Relaxed structures from a DFT study of S on F's site in MgF2 (P42/mnm)

They can include metastable forms and reference structures, such as a clean host or a free molecule. Learned potentials proposed many of the starting structures, and made any amorphous part.

A periodic cell (F51Mg26S, charge -1), relaxed in r2SCAN:
78
Lattice="9.2388 0 -3.0447 0 4.6194 -9.1341 4.6194 9.2388 0" pbc="T T T"
Mg 6.913 6.908 -10.651
F 8.015 5.281 -10.558
F 8.326 10.104 -10.648
Mg 11.473 11.468 -10.604
F 10.136 12.944 -10.633
F 10.408 8.623 -10.441
Mg 9.229 4.626 -9.165
Mg 4.605 4.648 -9.12
F 10.636 6.047 -9.066
F 5.947 6.093 -9.097
S 0.899 6.383 -9.132
F 3.382 7.847 -9.114
F 7.891 7.799 -9.141
Mg 4.654 9.273 -9.115
Mg 9.222 9.287 -9.092
F 6.036 10.646 -9.129
F 12.49 12.371 -9.097
F 7.854 12.453 -9.122
F 10.55 10.747 -9.023
F 5.572 3.773 -7.596
F 3.722 5.542 -7.575
F 8.272 5.493 -7.631
Mg 6.931 6.939 -7.607
F 5.598 8.387 -7.577
F 10.185 8.39 -7.592
F 3.701 10.117 -7.566
F 8.273 10.127 -7.577
F 12.933 10.116 -7.582
Mg 6.919 11.567 -7.61
Mg 11.566 11.569 -7.567
F 5.453 12.863 -7.603
Mg 2.397 7.03 -7.538
F 10.547 6.125 -6.163
F 3.23 3.229 -6.112
Mg 4.627 4.637 -6.08
Mg 9.233 4.656 -6.124
F 6.022 6.046 -6.074
F 7.881 7.807 -6.085
Mg 9.252 9.239 -6.075
F 6.026 10.654 -6.083
F 10.568 10.705 -6.094
F 7.902 3.177 -6.045
F 3.338 7.811 -6.01
Mg 4.66 9.255 -6.046
F 10.421 4 -4.77
F 12.65 9.893 -4.66
Mg 2.322 2.324 -4.589
F 0.926 3.735 -4.595
F 5.548 3.723 -4.605
F 3.711 5.511 -4.551
F 8.335 5.475 -4.559
Mg 11.48 6.835 -4.583
Mg 2.327 6.949 -4.556
Mg 6.975 6.901 -4.551
F 10.146 8.317 -4.557
F 8.319 10.126 -4.575
Mg 6.926 2.283 -4.548
F 5.587 8.339 -4.541
F 1.411 1.417 -3.113
F 3.333 3.189 -3.131
Mg 4.677 4.617 -3.05
F 5.963 1.416 -3.042
F 7.652 3.33 -3.033
Mg 9.367 4.377 -3.042
F 6.035 6.02 -3.049
F 10.568 5.987 -3.029
F 3.257 7.75 -3.037
F 12.376 7.651 -3.03
F 7.854 7.831 -3.031
Mg 13.65 9.041 -3.049
Mg 4.634 9.225 -3.008
Mg 9.24 9.226 -3.039
Mg 2.412 2.407 -1.592
F 3.729 0.913 -1.539
F 5.551 3.735 -1.496
F 3.705 5.492 -1.537
Mg 6.96 6.905 -1.525
F 5.481 8.229 -1.519

A periodic cell (F51Mg26S, charge +1), relaxed in r2SCAN:
78
Lattice="9.2388 0 -3.0447 0 4.6194 -9.1341 4.6194 9.2388 0" pbc="T T T"
F 10.076 7.695 -11.184
Mg 6.871 6.944 -10.661
F 8.388 10.056 -10.654
F 10.141 12.903 -10.663
F 8.137 5.434 -10.6
Mg 11.487 11.45 -10.61
Mg 9.251 4.642 -9.157
F 7.864 7.835 -9.164
Mg 4.702 4.594 -9.142
F 5.99 6.072 -9.125
F 10.727 6.073 -9.142
S 1.19 6.194 -9.056
F 3.348 7.902 -9.094
Mg 4.684 9.315 -9.119
F 10.627 10.517 -9.119
F 6.077 10.672 -9.14
F 12.444 12.409 -9.14
F 7.888 12.467 -9.119
Mg 9.105 9.312 -8.994
F 8.315 5.534 -7.66
F 5.589 3.664 -7.62
F 3.894 5.474 -7.582
Mg 6.932 6.933 -7.61
Mg 11.562 6.96 -7.566
F 5.542 8.35 -7.579
F 10.114 8.338 -7.609
F 3.722 10.134 -7.579
F 12.987 10.168 -7.559
Mg 11.581 11.515 -7.601
Mg 6.918 11.626 -7.597
F 5.413 12.888 -7.637
Mg 2.759 6.94 -7.462
F 8.274 10.192 -7.523
Mg 9.204 4.62 -6.161
F 7.855 3.186 -6.064
F 3.23 3.272 -6.098
Mg 4.715 4.566 -6.063
F 6.04 6.036 -6.081
F 10.595 6.025 -6.142
F 7.833 7.86 -6.102
F 10.598 10.645 -6.107
F 6.038 10.691 -6.093
F 3.255 7.967 -5.972
Mg 9.233 9.235 -6.045
Mg 4.688 9.314 -6.038
F 10.221 3.847 -4.66
Mg 2.323 2.337 -4.595
Mg 6.883 2.271 -4.581
F 0.912 3.728 -4.608
F 3.775 5.596 -4.604
F 8.29 5.556 -4.639
Mg 11.45 6.817 -4.582
Mg 6.926 6.977 -4.573
F 12.754 10.002 -4.577
F 5.588 3.739 -4.54
F 10.118 8.283 -4.545
F 5.567 8.384 -4.515
F 8.325 10.155 -4.546
F 3.312 3.308 -3.181
Mg 9.127 4.623 -3.175
F 7.794 3.199 -3.081
Mg 4.673 4.712 -3.065
F 5.979 1.399 -3.036
F 1.446 1.474 -3.032
F 10.587 5.878 -2.987
F 6.055 6.087 -3.006
F 12.312 7.63 -3.044
F 3.249 7.798 -2.983
F 7.856 7.84 -3.022
Mg 13.494 9.044 -3
Mg 9.228 9.239 -3.032
Mg 4.647 9.275 -2.989
Mg 2.506 2.532 -1.649
F 3.729 0.948 -1.497
F 5.545 3.768 -1.53
F 3.689 5.501 -1.526
Mg 6.969 6.977 -1.502
F 5.566 8.454 -1.381

A periodic cell (F51Mg26S, charge +3), relaxed in r2SCAN:
78
Lattice="9.2388 0 -3.0447 0 4.6194 -9.1341 4.6194 9.2388 0" pbc="T T T"
F 10.146 12.959 -10.758
F 8.321 5.476 -10.7
Mg 6.872 6.848 -10.698
F 8.169 10.143 -10.748
Mg 11.469 11.583 -10.733
F 10.067 8.507 -10.546
Mg 4.625 4.548 -9.277
Mg 11.536 9.01 -9.28
Mg 9.188 4.529 -9.187
F 5.937 5.968 -9.163
F 3.173 7.593 -9.217
F 7.786 7.725 -9.164
Mg 4.634 9.209 -9.155
Mg 8.815 9.3 -9.182
F 10.52 10.645 -9.169
F 7.867 12.414 -9.182
F 12.417 12.379 -9.207
F 5.964 10.661 -9.142
F 10.305 8.341 -7.871
S 2.248 6.673 -7.803
F 12.792 10.025 -7.824
F 0.929 3.768 -7.699
F 5.482 3.772 -7.662
F 8.323 5.445 -7.677
F 3.501 5.558 -7.717
F 5.556 8.288 -7.684
Mg 6.928 11.6 -7.666
Mg 6.918 6.813 -7.649
F 8.268 10.126 -7.579
Mg 11.517 11.626 -7.61
F 3.515 9.876 -7.505
F 3.254 3.253 -6.184
F 1.519 5.949 -6.243
F 7.851 7.792 -6.177
F 10.647 10.608 -6.159
F 5.998 10.728 -6.172
F 7.87 3.148 -6.125
Mg 9.244 4.545 -6.128
F 5.958 6.034 -6.109
F 10.605 5.969 -6.118
Mg 9.251 9.203 -6.12
Mg 4.719 4.528 -6.015
Mg 5.006 9.131 -6.049
F 3.591 7.752 -5.703
Mg 2.349 2.339 -4.669
Mg 6.945 2.257 -4.576
F 0.952 3.742 -4.649
F 3.714 5.373 -4.567
F 8.305 5.457 -4.645
Mg 11.493 6.833 -4.581
Mg 6.977 6.886 -4.583
F 10.153 8.286 -4.63
F 8.298 10.123 -4.649
F 12.979 10.138 -4.559
F 10.151 3.625 -4.537
F 5.62 3.676 -4.547
Mg 2.425 6.759 -4.465
F 5.728 8.412 -4.457
F 1.308 1.475 -3.169
F 3.283 3.183 -3.156
F 5.991 1.347 -3.089
Mg 9.145 4.618 -3.098
F 5.947 6.059 -3.071
F 12.465 7.673 -3.078
F 7.888 7.773 -3.074
Mg 13.699 9.105 -3.071
Mg 4.598 9.239 -3.068
Mg 9.195 9.219 -3.139
F 7.862 3.144 -3.026
Mg 4.675 4.573 -3.034
F 10.586 5.962 -3.038
F 3.245 7.783 -2.992
Mg 2.335 2.325 -1.762
F 3.586 0.839 -1.571
Mg 6.859 6.984 -1.583
F 5.514 3.657 -1.506
F 3.635 5.394 -1.505
F 5.59 8.475 -1.485

A periodic cell (F51Mg26S, atomic moments summing to 0.6 μB), relaxed in r2SCAN:
78
Lattice="9.2388 0 -3.0447 0 4.6194 -9.1341 4.6194 9.2388 0" pbc="T T T"
F 8.156 5.391 -10.632
Mg 6.902 6.909 -10.648
F 10.202 8.402 -10.607
F 8.319 10.141 -10.639
Mg 11.459 11.465 -10.593
F 10.109 12.922 -10.63
Mg 9.237 4.631 -9.153
Mg 4.623 4.659 -9.121
S 1.322 5.939 -9.128
F 6 6.054 -9.11
F 10.663 6.05 -9.086
F 7.844 7.816 -9.143
F 3.308 7.932 -9.128
Mg 9.211 9.229 -9.107
Mg 4.667 9.293 -9.119
F 6.059 10.642 -9.13
F 10.603 10.618 -9.061
F 12.423 12.435 -9.117
F 7.801 12.533 -9.129
F 5.526 3.72 -7.607
F 8.306 5.518 -7.622
F 3.798 5.616 -7.566
Mg 6.928 6.936 -7.601
Mg 11.547 6.936 -7.569
F 10.132 8.327 -7.591
F 5.546 8.355 -7.582
F 3.702 10.135 -7.568
F 8.312 10.158 -7.606
F 12.975 10.178 -7.571
Mg 6.932 11.573 -7.614
Mg 11.55 11.554 -7.587
F 5.388 12.791 -7.585
Mg 2.473 7.101 -7.482
F 7.847 3.195 -6.057
F 3.215 3.267 -6.116
Mg 4.647 4.635 -6.076
Mg 9.209 4.609 -6.108
F 6.047 6.031 -6.07
F 10.601 5.997 -6.117
F 7.846 7.846 -6.088
Mg 9.234 9.248 -6.084
F 6.068 10.635 -6.094
F 10.603 10.661 -6.091
F 3.276 7.912 -5.954
Mg 4.669 9.287 -6.041
Mg 2.318 2.329 -4.606
Mg 6.911 2.285 -4.562
F 0.898 3.71 -4.586
F 5.57 3.731 -4.569
F 10.205 3.782 -4.604
F 8.321 5.515 -4.563
F 3.748 5.57 -4.566
Mg 11.462 6.84 -4.586
Mg 6.953 6.948 -4.561
F 10.117 8.3 -4.567
F 12.785 10.012 -4.577
F 8.341 10.163 -4.567
F 5.562 8.352 -4.529
F 3.288 3.294 -3.17
F 1.44 1.439 -3.083
Mg 4.676 4.673 -3.06
F 5.997 1.404 -3.047
F 7.872 3.159 -3.035
Mg 9.223 4.583 -3.038
F 6.077 6.017 -3.049
F 10.568 5.97 -3.026
F 12.282 7.652 -3.025
F 3.192 7.819 -3.011
F 7.832 7.865 -3.023
Mg 13.569 8.961 -3.037
Mg 9.245 9.232 -3.045
Mg 4.636 9.251 -3.007
Mg 2.476 2.482 -1.642
F 3.798 0.99 -1.549
F 5.55 3.735 -1.532
F 3.708 5.517 -1.536
Mg 6.939 6.941 -1.518
F 5.401 8.17 -1.53

A periodic cell (F51Mg26S, charge +2, atomic moments summing to 0.8 μB), relaxed in r2SCAN:
78
Lattice="9.2388 0 -3.0447 0 4.6194 -9.1341 4.6194 9.2388 0" pbc="T T T"
F 8.087 10.201 -10.78
F 8.319 5.496 -10.698
Mg 6.889 6.875 -10.699
Mg 11.48 11.581 -10.712
F 10.137 12.94 -10.721
F 9.826 8.607 -10.568
Mg 11.402 8.812 -9.543
F 3.155 7.663 -9.255
Mg 4.651 4.548 -9.184
Mg 9.197 4.547 -9.175
F 6.028 5.941 -9.198
Mg 4.631 9.182 -9.161
Mg 8.741 9.396 -9.184
F 10.591 10.573 -9.181
F 7.871 12.385 -9.18
F 12.468 12.358 -9.213
F 7.73 7.796 -9.139
F 5.961 10.652 -9.122
S 2.11 6.656 -7.916
F 10.283 8.333 -7.894
F 5.602 3.62 -7.659
F 0.904 3.745 -7.687
F 8.327 5.459 -7.668
F 5.535 8.297 -7.653
F 12.93 10.08 -7.728
F 3.947 5.402 -7.623
Mg 6.894 6.816 -7.639
Mg 11.599 11.529 -7.615
Mg 6.93 11.624 -7.64
F 3.495 9.862 -7.522
F 8.274 10.157 -7.541
F 1.418 5.964 -6.234
F 7.871 7.8 -6.179
F 6 10.716 -6.163
F 7.887 3.14 -6.109
F 3.26 3.215 -6.143
Mg 4.717 4.54 -6.094
Mg 9.239 4.552 -6.132
F 6.037 6.008 -6.069
F 10.61 5.974 -6.122
Mg 9.275 9.186 -6.125
F 10.693 10.549 -6.141
Mg 4.923 9.167 -6.032
F 3.531 7.803 -5.718
Mg 2.354 2.32 -4.651
F 8.315 5.494 -4.654
Mg 6.926 2.258 -4.589
F 0.946 3.723 -4.631
F 5.593 3.67 -4.575
F 3.71 5.387 -4.585
Mg 11.505 6.839 -4.585
Mg 6.973 6.911 -4.587
F 10.151 8.274 -4.606
F 8.321 10.112 -4.635
F 8.359 0.908 -4.544
F 10.14 3.644 -4.546
Mg 2.403 6.764 -4.509
F 5.718 8.413 -4.474
F 5.999 1.347 -3.082
F 1.34 1.452 -3.138
F 3.277 3.185 -3.138
F 7.817 3.173 -3.061
Mg 4.664 4.586 -3.066
Mg 9.103 4.649 -3.113
F 5.923 6.088 -3.078
F 12.463 7.695 -3.071
F 7.865 7.803 -3.072
Mg 13.711 9.134 -3.052
Mg 4.593 9.243 -3.068
Mg 9.203 9.22 -3.102
F 10.59 5.969 -3.039
F 3.24 7.781 -3
Mg 2.338 2.317 -1.73
Mg 6.824 7.02 -1.578
F 3.616 0.842 -1.547
F 5.513 3.669 -1.532
F 3.651 5.414 -1.51
F 5.571 8.487 -1.478

A periodic cell (F51Mg26S, charge +5), relaxed in r2SCAN:
78
Lattice="9.2388 0 -3.0447 0 4.6194 -9.1341 4.6194 9.2388 0" pbc="T T T"
F 8.272 10.099 -10.762
F 10.157 12.978 -10.787
F 8.305 5.449 -10.695
Mg 6.873 6.864 -10.689
Mg 11.428 11.578 -10.727
F 10.397 8.225 -10.497
Mg 4.686 4.573 -9.301
Mg 9.134 4.475 -9.184
F 7.853 7.732 -9.169
Mg 4.745 9.354 -9.153
F 10.451 10.638 -9.165
F 12.407 12.304 -9.184
F 7.962 12.424 -9.23
F 5.933 6.02 -9.146
Mg 11.583 9.156 -9.126
Mg 8.752 9.368 -9.106
F 6.089 10.722 -9.124
F 2.974 7.442 -8.905
F 12.832 9.871 -7.881
F 10.385 8.311 -7.849
F 5.486 3.817 -7.663
F 1.017 3.926 -7.739
F 8.31 5.433 -7.681
F 3.32 5.458 -7.71
S 2.15 6.599 -7.7
Mg 6.946 6.838 -7.652
F 5.585 8.353 -7.688
Mg 7.025 11.74 -7.682
Mg 11.467 11.674 -7.577
F 3.557 9.874 -7.45
F 8.272 10.174 -7.499
F 3.141 7.382 -6.625
F 3.315 3.337 -6.165
F 1.472 5.992 -6.154
F 5.95 6.063 -6.151
F 7.844 7.832 -6.171
F 10.661 10.598 -6.17
F 6.008 10.964 -6.212
F 7.869 3.113 -6.119
Mg 9.196 4.513 -6.125
Mg 9.255 9.222 -6.058
Mg 5.193 9.338 -6.111
Mg 4.802 4.537 -5.971
F 10.54 5.906 -5.964
Mg 2.402 2.434 -4.685
F 8.251 5.434 -4.666
Mg 6.954 2.234 -4.555
F 0.981 3.813 -4.638
F 3.746 5.499 -4.602
Mg 6.951 6.884 -4.606
F 5.526 8.271 -4.604
F 10.165 8.291 -4.593
F 12.973 10.098 -4.591
F 8.29 10.17 -4.635
F 10.142 3.555 -4.516
F 5.645 3.687 -4.497
Mg 11.482 6.823 -4.521
Mg 2.259 6.638 -4.328
F 5.932 10.658 -3.284
Mg 9.115 4.612 -3.167
F 5.987 1.367 -3.072
F 3.265 3.25 -3.137
F 7.847 7.833 -3.125
Mg 13.652 9.075 -3.099
Mg 4.61 9.16 -3.074
Mg 9.187 9.252 -3.137
F 7.914 3.107 -3.003
Mg 4.689 4.609 -3.014
F 10.598 5.878 -2.987
F 5.982 6.064 -3.045
F 12.497 7.602 -3.036
F 3.206 7.732 -3.035
Mg 2.286 2.28 -1.855
Mg 6.932 7.003 -1.607
F 3.586 0.899 -1.531
F 5.512 3.684 -1.465
F 3.642 5.396 -1.468
F 5.606 8.465 -1.487

A periodic cell (F51Mg26S, charge +4, atomic moments summing to 0.8 μB), relaxed in r2SCAN:
78
Lattice="9.2388 0 -3.0447 0 4.6194 -9.1341 4.6194 9.2388 0" pbc="T T T"
F 10.149 12.964 -10.794
F 8.327 5.463 -10.708
Mg 6.866 6.849 -10.692
F 8.229 10.119 -10.743
Mg 11.442 11.572 -10.747
F 10.234 8.425 -10.495
Mg 4.667 4.533 -9.299
Mg 9.144 4.489 -9.185
F 5.939 5.969 -9.159
F 7.815 7.708 -9.173
Mg 8.822 9.288 -9.155
F 10.467 10.691 -9.157
F 7.895 12.433 -9.186
F 12.394 12.353 -9.21
Mg 11.555 9.152 -9.145
Mg 4.673 9.29 -9.149
F 6.002 10.697 -9.148
F 3.012 7.501 -9.032
S 2.119 6.576 -7.794
F 10.312 8.367 -7.834
F 12.788 9.992 -7.835
F 0.968 3.829 -7.708
F 5.475 3.803 -7.651
F 8.313 5.434 -7.685
F 3.376 5.572 -7.69
Mg 6.925 6.816 -7.651
F 5.559 8.297 -7.721
Mg 6.957 11.626 -7.668
F 8.265 10.133 -7.568
Mg 11.5 11.669 -7.585
F 3.514 9.895 -7.491
F 3.266 3.283 -6.183
F 1.518 5.992 -6.235
F 7.841 7.803 -6.176
F 10.647 10.626 -6.157
F 5.991 10.748 -6.193
F 7.884 3.15 -6.114
Mg 9.25 4.553 -6.138
F 5.956 6.034 -6.122
F 10.614 5.968 -6.13
Mg 5.017 9.136 -6.097
Mg 9.249 9.21 -6.109
Mg 4.76 4.511 -5.973
F 3.456 7.68 -5.959
Mg 2.352 2.352 -4.694
F 0.954 3.75 -4.665
F 8.312 5.456 -4.651
F 8.295 10.137 -4.653
Mg 6.965 2.247 -4.564
F 3.75 5.413 -4.567
Mg 11.477 6.823 -4.584
Mg 6.97 6.878 -4.591
F 10.157 8.288 -4.629
F 12.99 10.126 -4.563
F 10.165 3.607 -4.536
F 5.65 3.676 -4.509
Mg 2.443 6.775 -4.453
F 5.63 8.34 -4.503
F 1.325 1.452 -3.206
F 3.285 3.202 -3.18
Mg 9.193 9.236 -3.152
F 5.997 1.353 -3.086
Mg 9.149 4.609 -3.116
F 12.471 7.625 -3.08
F 7.87 7.802 -3.094
Mg 13.669 9.062 -3.09
Mg 4.624 9.222 -3.061
F 7.895 3.128 -3.005
Mg 4.685 4.582 -3.02
F 10.583 5.933 -3.039
F 5.979 6.045 -3.048
F 3.256 7.782 -3.004
Mg 2.339 2.328 -1.815
Mg 6.904 6.988 -1.589
F 3.596 0.877 -1.543
F 5.484 3.648 -1.475
F 3.617 5.371 -1.493
F 5.609 8.471 -1.482

A periodic cell (F51Mg26S, charge +4, atomic moments summing to 0.8 μB), relaxed in r2SCAN:
78
Lattice="9.2388 0 -3.0447 0 4.6194 -9.1341 4.6194 9.2388 0" pbc="T T T"
F 8.373 5.522 -10.668
Mg 6.888 6.904 -10.658
F 10.161 7.941 -10.652
F 8.388 10.108 -10.658
Mg 11.401 11.451 -10.662
F 10.111 12.917 -10.659
Mg 9.133 4.453 -9.163
Mg 4.669 4.617 -9.167
F 10.619 6.089 -9.217
F 7.814 7.889 -9.174
F 12.462 12.262 -9.171
F 6.057 6.008 -9.084
Mg 4.702 9.302 -9.12
F 10.65 10.488 -9.114
F 6.091 10.623 -9.117
F 7.854 12.518 -9.122
F 2.824 7.602 -8.978
Mg 9.091 9.349 -8.998
S 1.923 6.694 -7.751
F 5.546 3.631 -7.706
F 0.934 3.791 -7.67
F 8.421 5.5 -7.678
Mg 7.111 6.897 -7.665
F 3.642 10.099 -7.703
F 10.008 8.298 -7.582
Mg 11.521 11.476 -7.581
Mg 6.944 11.62 -7.633
F 3.851 5.613 -7.457
Mg 11.434 7.021 -7.46
F 5.317 8.159 -7.483
F 8.297 10.222 -7.508
F 12.951 10.168 -7.457
F 5.995 10.709 -6.156
F 7.766 3.234 -6.086
F 3.208 3.254 -6.104
Mg 4.823 4.223 -6.056
Mg 9.242 4.527 -6.136
F 6.121 5.88 -6.124
F 10.668 5.904 -6.101
Mg 4.571 6.935 -6.133
F 7.771 7.866 -6.107
Mg 4.475 9.616 -6.056
Mg 9.205 9.255 -6.024
F 10.597 10.657 -6.037
F 3.074 8.045 -5.931
F 3.825 5.708 -4.777
F 5.392 8.173 -4.769
F 8.35 5.535 -4.669
Mg 2.318 2.301 -4.636
F 10.098 3.574 -4.551
F 0.894 3.66 -4.629
F 10.084 8.244 -4.566
F 8.436 0.931 -4.498
Mg 6.978 2.252 -4.526
Mg 11.465 6.82 -4.537
Mg 7.062 6.959 -4.526
F 8.323 10.166 -4.531
F 5.583 3.673 -4.429
F 3.203 3.339 -3.185
Mg 9.095 4.647 -3.16
F 6.061 10.572 -3.12
F 6.061 1.33 -3.027
F 7.848 3.198 -2.993
Mg 4.654 4.667 -3.014
F 10.583 5.854 -3.032
F 6.051 6.054 -3.048
F 12.322 7.71 -3.022
F 3.22 7.802 -2.961
F 7.819 7.888 -3.014
Mg 13.637 9.028 -3.045
Mg 4.642 9.188 -2.991
Mg 9.247 9.242 -3.039
Mg 2.368 2.373 -1.781
F 3.686 0.987 -1.464
F 5.427 3.636 -1.458
F 3.679 5.452 -1.479
Mg 6.971 6.953 -1.501
F 5.546 8.341 -1.443

A periodic cell (F51Mg26S, charge +3), relaxed in r2SCAN:
78
Lattice="9.2388 0 -3.0447 0 4.6194 -9.1341 4.6194 9.2388 0" pbc="T T T"
Mg 6.819 6.937 -10.684
F 10.094 8.14 -10.683
F 8.287 10.063 -10.678
Mg 11.431 11.417 -10.679
F 10.188 12.947 -10.715
F 8.154 5.414 -10.625
F 10.371 6.152 -9.304
Mg 9.062 4.408 -9.151
Mg 4.649 4.451 -9.204
F 3.356 7.761 -9.205
F 7.853 7.785 -9.202
Mg 4.601 9.422 -9.227
F 7.924 12.316 -9.169
F 12.415 12.252 -9.174
F 10.543 10.571 -9.136
F 5.964 10.752 -9.149
F 5.757 6.174 -8.989
Mg 9.082 9.316 -9.045
F 3.614 5.224 -7.655
F 8.282 5.438 -7.683
S 1.606 6.7 -7.72
F 10.146 8.316 -7.666
F 5.531 8.416 -7.651
F 5.602 3.705 -7.646
F 0.941 3.853 -7.647
Mg 7.095 6.941 -7.638
Mg 4.25 6.996 -7.574
F 3.611 10.029 -7.629
Mg 11.509 11.473 -7.585
Mg 6.925 11.595 -7.633
F 8.205 10.09 -7.544
F 12.896 10.121 -7.527
F 5.744 6.189 -6.312
F 10.612 6.033 -6.176
F 3.27 3.137 -6.11
F 7.87 3.164 -6.107
Mg 4.667 4.442 -6.076
Mg 9.257 4.567 -6.146
F 7.848 7.799 -6.108
Mg 9.228 9.225 -6.067
F 10.577 10.649 -6.064
F 5.923 10.787 -6.146
F 3.447 7.829 -5.999
Mg 4.612 9.43 -6.009
F 3.676 5.521 -4.684
F 8.201 5.507 -4.726
Mg 2.312 2.298 -4.623
Mg 6.929 2.289 -4.57
F 0.944 3.751 -4.649
F 5.639 3.786 -4.56
Mg 11.455 6.878 -4.588
Mg 6.887 7.002 -4.591
F 10.14 8.317 -4.572
F 5.592 8.46 -4.562
F 8.255 10.09 -4.572
F 8.348 0.92 -4.485
F 10.17 3.683 -4.522
Mg 2.435 7.05 -4.478
F 3.304 3.254 -3.196
Mg 9.033 4.696 -3.193
F 5.939 1.427 -3.052
Mg 4.631 4.684 -3.106
F 10.525 5.93 -3.071
F 5.966 6.111 -3.079
F 7.87 7.785 -3.054
Mg 9.204 9.229 -3.072
F 1.403 1.495 -3.039
F 7.851 3.169 -3.024
F 12.414 7.641 -3.035
Mg 13.634 9.076 -3.033
Mg 4.666 9.29 -2.987
F 3.283 7.851 -2.945
Mg 2.47 2.443 -1.707
F 3.607 5.485 -1.603
Mg 6.915 6.956 -1.552
F 3.639 0.87 -1.478
F 5.525 3.795 -1.535
F 5.601 8.46 -1.424

A periodic cell (F51Mg26S, charge +1), relaxed in r2SCAN:
78
Lattice="9.2388 0 -3.0447 0 4.6194 -9.1341 4.6194 9.2388 0" pbc="T T T"
Mg 13.752 13.639 -12.118
Mg 6.936 6.883 -10.667
F 8.258 10.188 -10.656
F 10.145 12.9 -10.736
F 8.264 5.43 -10.645
F 10.018 8.523 -10.633
Mg 11.48 11.502 -10.642
F 3.427 8.029 -9.387
Mg 4.672 4.553 -9.261
Mg 4.829 9.309 -9.238
F 7.865 12.447 -9.168
Mg 9.215 4.578 -9.087
F 5.951 6.027 -9.133
F 7.792 7.829 -9.13
Mg 9.117 9.281 -9.09
F 10.589 10.634 -9.105
F 6.081 10.697 -9.123
F 12.392 12.414 -9.143
F 10.579 5.882 -8.86
S 1.772 6.003 -8.574
F 3.297 5.419 -7.981
Mg 2.578 8.123 -7.69
F 5.452 3.771 -7.618
F 8.232 5.449 -7.577
Mg 6.92 6.903 -7.62
Mg 11.525 6.894 -7.591
F 5.503 8.347 -7.623
F 10.13 8.334 -7.641
F 3.544 9.916 -7.596
F 8.318 10.176 -7.568
F 12.972 10.167 -7.599
Mg 11.533 11.546 -7.588
Mg 6.966 11.58 -7.602
F 5.404 12.751 -7.543
F 7.822 3.186 -6.064
F 3.205 3.277 -6.097
Mg 9.238 4.568 -6.093
F 10.644 5.949 -6.055
F 5.914 6.059 -6.132
F 7.811 7.838 -6.116
Mg 9.253 9.209 -6.101
F 6.063 10.62 -6.106
F 10.647 10.62 -6.08
Mg 4.655 4.57 -6.004
F 3.305 7.857 -5.988
Mg 4.731 9.25 -5.997
Mg 2.313 2.302 -4.581
Mg 6.954 2.265 -4.551
F 5.579 3.69 -4.55
F 3.762 5.549 -4.565
F 8.286 5.518 -4.623
Mg 6.921 6.934 -4.596
Mg 11.534 6.87 -4.589
F 10.148 8.284 -4.592
F 8.344 10.156 -4.605
F 8.382 0.882 -4.47
F 0.837 3.588 -4.534
F 10.144 3.661 -4.51
F 5.567 8.346 -4.505
F 6.036 1.36 -3.057
F 3.257 3.267 -3.129
Mg 4.664 4.647 -3.066
Mg 9.105 4.673 -3.077
F 10.627 5.934 -3.052
F 6.052 6.033 -3.075
F 7.853 7.842 -3.081
Mg 9.247 9.226 -3.115
F 1.439 1.386 -3.029
F 7.872 3.166 -3.035
F 12.406 7.692 -3.024
F 3.194 7.854 -3.034
Mg 4.614 9.249 -3.007
F 3.776 0.916 -1.598
Mg 2.43 2.37 -1.631
F 5.647 3.746 -1.6
F 3.816 5.603 -1.553
Mg 6.929 6.977 -1.566
F 5.495 8.292 -1.497

A periodic cell (F51Mg26S, charge +1), relaxed in r2SCAN:
78
Lattice="9.2388 0 -3.0447 0 4.6194 -9.1341 4.6194 9.2388 0" pbc="T T T"
F 10.167 8.17 -10.705
F 8.371 10.032 -10.672
F 10.191 12.945 -10.675
Mg 6.887 7.066 -10.553
Mg 11.543 11.47 -10.629
F 8.207 5.623 -10.402
F 6.034 10.649 -9.18
Mg 4.663 4.64 -9.14
Mg 9.283 4.582 -9.109
F 10.699 6.021 -9.132
F 5.973 6.098 -9.111
F 3.206 7.802 -9.14
F 7.821 7.897 -9.07
Mg 9.279 9.184 -9.115
Mg 4.624 9.252 -9.122
F 10.632 10.589 -9.143
F 7.914 12.438 -9.135
F 12.406 12.466 -9.146
F 12.946 10.181 -7.661
F 5.56 3.748 -7.624
F 8.344 5.542 -7.605
F 3.784 5.557 -7.6
Mg 6.943 6.925 -7.572
F 5.524 8.319 -7.615
F 10.185 8.331 -7.578
F 3.707 10.107 -7.604
F 8.332 10.139 -7.645
Mg 6.927 11.547 -7.609
Mg 11.532 11.564 -7.645
Mg 2.491 6.974 -7.493
F 5.443 12.729 -7.415
F 3.274 3.224 -6.113
F 7.832 3.246 -6.124
Mg 4.645 4.626 -6.094
Mg 9.231 4.627 -6.107
F 6.038 6.028 -6.055
F 10.631 6.016 -6.101
F 7.857 7.843 -6.052
Mg 4.681 9.259 -6.085
Mg 9.222 9.266 -6.102
F 6.124 10.553 -6.073
F 10.538 10.735 -6.138
F 3.271 7.887 -6.004
F 12.66 10.089 -4.837
Mg 6.856 2.412 -4.669
Mg 2.35 2.331 -4.627
F 10.191 3.725 -4.606
F 3.734 5.568 -4.589
Mg 11.497 6.855 -4.578
F 10.181 8.334 -4.579
F 0.933 3.703 -4.54
F 5.55 3.788 -4.521
F 8.311 5.487 -4.535
Mg 2.33 6.935 -4.534
Mg 6.943 6.931 -4.546
F 5.558 8.341 -4.535
F 8.404 10.18 -4.532
F 1.437 1.424 -3.133
F 7.87 3.106 -3.066
F 3.281 3.28 -3.142
Mg 9.27 4.544 -3.067
Mg 4.608 4.727 -3.051
F 12.384 7.747 -3.06
Mg 9.249 9.201 -3.059
Mg 4.605 9.31 -3.127
Mg 8.084 0.327 -3.003
F 6.244 1.251 -3.02
F 10.613 5.967 -3.025
F 6 6.123 -2.962
F 3.318 7.776 -2.99
F 7.873 7.814 -3.01
Mg 2.423 2.412 -1.669
F 3.813 0.967 -1.585
F 5.504 3.755 -1.559
F 3.663 5.491 -1.497
Mg 7.078 6.851 -1.482
F 5.836 8.702 -1.362
S 1.178 0.814 -0.262
